Computed properties of TiMo3C3N (P3m1)

This crystal was modelled from WMo3N4 (P-6m2; itself made from MoN by substitution) by replacing W by Ti, then replacing 75% of the N by C in an ordered pattern.

Method
GPAW relaxed the cell in PBEsol, with GPAW's PBE PAW data sets, plane waves to 850 eV, Gaussian smearing of 0.1 eV. A copy was also relaxed with the machine-learned potential MACE-MPA-0.

Computing times, on virtual CPUs of a shared Intel Xeon (Granite Rapids) server
Method | k-points | One run
PBEsol (GPAW) | 14×14×3 | 2.6 min on 4 CPUs
r2SCAN (our DFT code) | 14×14×3 | not given
MACE-MPA-0 | n/a | under 1 s on 1 CPU
One run is the wall time to compute the 8-atom cell from scratch, at fixed geometry with those k-points, plus any analysis of its bands, orbitals and charges, which differs between methods.

The density of states is a broadened average over interpolated bands, and can be 20% or more from the value at the Fermi level itself. The formation energy's elemental references include diamond-cubic C.

Properties
Property | Method and value
Formation energy (eV/atom) | PBEsol gives −0.289, MACE-MPA-0 gives −0.176
Volume per atom (Å³) | PBEsol gives 10.16, MACE-MPA-0 gives 10.40
Bulk modulus (GPa) | MACE-MPA-0 gives 331
Density of states within 0.4 eV of E_F (states/eV per atom) | PBEsol gives 0.51

It has no band gap in PBEsol, and the states at the Fermi level are mainly Mo d and Ti d.

Stability
At 0 K, MACE-MPA-0 finds no imaginary vibration in a supercell of 32 atoms. Its PBEsol energy of mixing from TiMo3N4 and TiMo3C4 in the P-6m2 structure is +12 meV/atom.

Structure
The crystal is trigonal (P3m1). Its primitive cell in extended XYZ format, in Å:
8
Lattice="2.8922 0 0 -1.4461 2.5047 0 0 0 11.2188" pbc="T T T"
C 0 1.67 1.426
C 1.446 0.835 4.264
C 0 1.67 9.781
N 1.446 0.835 6.958
Mo 0 0 5.613
Mo 0 0 2.782
Mo 0 0 8.448
Ti 0 0 11.212